Crystal record: NbV3Ge8 (Immm)

This crystal was modelled from MoGe2 (I4/mmm) by replacing 75% of the Mo by V in an ordered pattern, then replacing Mo by Nb.

How was it computed?
Structure relaxed by r2SCAN in the program VASP. Also run on that structure: SOGGA11 (VASP). Relaxed separately: PBEsol (GPAW) and the machine-learned potential PET-OMat-S.

Computing times, on virtual CPUs of a shared Intel Xeon server
Method | k-points | One run
r2SCAN (VASP) | 8×8×8 | not given
r2SCAN (GPAW) | 8×8×8 | 6.4 min on 8 CPUs
PBEsol (GPAW) | 8×8×8 | 3 min on 8 CPUs
SOGGA11 (VASP) | 8×8×8 | not given
PET-OMat-S | n/a | under 1 s on 1 CPU
One run is the wall time to compute the 12-atom cell from scratch, at fixed geometry with those k-points, plus any analysis of its bands, orbitals and charges, which differs between methods.

SOGGA11 is a GGA of the Minnesota family, which keeps the gradient expansion to second order and was otherwise fitted to molecules. The density of states is a broadened average over interpolated bands, and can be 20% or more from the value at the Fermi level itself.

Where are the atoms?
{"space_group": "Immm (No. 71)", "abc_angstrom": [4.663, 8.266, 9.312], "angles": [90, 90, 90], "sites": [["Ge", "4h", 0, 0.1587, 0.5], ["Ge", "8l", 0, 0.3381, 0.2448], ["Ge", "4g", 0, 0.1643, 0], ["V", "4i", 0, 0, 0.2494], ["Nb", "2b", 0.5, 0, 0], ["V", "2d", 0, 0.5, 0]]}

What does the calculation predict?
Property | r2SCAN | PBEsol | PET-OMat-S | SOGGA11
Formation energy (eV/atom) | −0.114 | −0.262 | −0.136 | n/a
Volume per atom (Å³) | 14.95 | 14.78 | 15.40 | n/a
Bulk modulus (GPa) | n/a | n/a | 133 | n/a
Density of states within 0.4 eV of E_F (states/eV per atom) | 0.42 | 0.44 | n/a | 0.46

It has no band gap in r2SCAN, and the states at the Fermi level are mainly V d.

What is known of its stability?
At 0 K, PET-OMat-S finds no imaginary vibration in a supercell of 24 atoms.